Relaxed structures: MnFe4Pt2Ni3

In MnFe4Pt2Ni3, every Ni atom was replaced by Co or Pd. Each began in the structure of MnFe4Pt2Ni3, and the atoms and the lattice relaxed within its symmetry.

MnFe4Pt2Pd3 (Pm), held on the lattice of MnFe4Pt2Ni3, spin-polarized, relaxed in PBE (VASP):
{"group": "Pm", "cell": {"a": 6.357, "b": 2.666, "c": 7.719, "beta": 104.83}, "sites": [["Fe", "1a", 0.0056, 0, 0.0041], ["Fe", "1a", 0.1966, 0, 0.5978], ["Fe", "1a", 0.3963, 0, 0.197], ["Fe", "1a", 0.8037, 0, 0.4026], ["Mn", "1a", 0.5986, 0, 0.7988], ["Pd", "1b", 0.0975, 0.5, 0.3004], ["Pd", "1b", 0.7027, 0.5, 0.1022], ["Pd", "1b", 0.9003, 0.5, 0.7018], ["Pt", "1b", 0.2989, 0.5, 0.9001], ["Pt", "1b", 0.4998, 0.5, 0.4951]]}
